Relaxed structures: LuGa3

One point defect at a time was put into LuGa3: Ga vacancy; Ga-on-Lu antisite. The perfect cell has 32 atoms. Its lattice was held, and the atoms relaxed.

LuGa3 (Pm-3m), relaxed in r2SCAN (VASP):
{"group": "Pm-3m", "cell": {"a": 4.17}, "sites": [["Ga", "3c", 0, 0.5, 0.5], ["Lu", "1a", 0, 0, 0]]}

A neutral Ga vacancy in LuGa3 (Pm-3m), 32-atom cell, relaxed in r2SCAN (VASP):
{"group": "P4/mmm", "cell": {"a": 8.34, "c": 8.34}, "sites": [["Ga", "1b", 0, 0, 0.5], ["Ga", "1c", 0.5, 0.5, 0], ["Ga", "1d", 0.5, 0.5, 0.5], ["Ga", "2e", 0, 0.5, 0.5], ["Ga", "2f", 0, 0.5, 0], ["Ga", "8s", 0, 0.2425, 0.2463], ["Ga", "8t", 0.2482, 0.5, 0.2511], ["Lu", "4j", 0.2512, 0.2512, 0], ["Lu", "4k", 0.2494, 0.2494, 0.5]]}

A neutral Ga vacancy in LuGa3 (Pm-3m), 32-atom cell, relaxed in PBEsol (GPAW):
{"group": "P4/mmm", "cell": {"a": 8.287, "c": 8.287}, "sites": [["Ga", "1b", 0, 0, 0.5], ["Ga", "1c", 0.5, 0.5, 0], ["Ga", "1d", 0.5, 0.5, 0.5], ["Ga", "2e", 0, 0.5, 0.5], ["Ga", "2f", 0, 0.5, 0], ["Ga", "8s", 0, 0.243, 0.2456], ["Ga", "8t", 0.2482, 0.5, 0.2511], ["Lu", "4j", 0.2514, 0.2514, 0], ["Lu", "4k", 0.2491, 0.2491, 0.5]]}

A neutral Ga-on-Lu antisite in LuGa3 (Pm-3m), 32-atom cell, relaxed in r2SCAN (VASP):
{"group": "Pm-3m", "cell": {"a": 8.34}, "sites": [["Ga", "1a", 0, 0, 0], ["Ga", "12i", 0, 0.2447, 0.2447], ["Ga", "12j", 0.2495, 0.2495, 0.5], ["Lu", "1b", 0.5, 0.5, 0.5], ["Lu", "3c", 0, 0.5, 0.5], ["Lu", "3d", 0, 0, 0.5]]}

A neutral Ga-on-Lu antisite in LuGa3 (Pm-3m), 32-atom cell, relaxed in PBEsol (GPAW):
{"group": "Pm-3m", "cell": {"a": 8.287}, "sites": [["Ga", "1a", 0, 0, 0], ["Ga", "12i", 0, 0.2459, 0.2459], ["Ga", "12j", 0.2495, 0.2495, 0.5], ["Lu", "1b", 0.5, 0.5, 0.5], ["Lu", "3c", 0, 0.5, 0.5], ["Lu", "3d", 0, 0, 0.5]]}
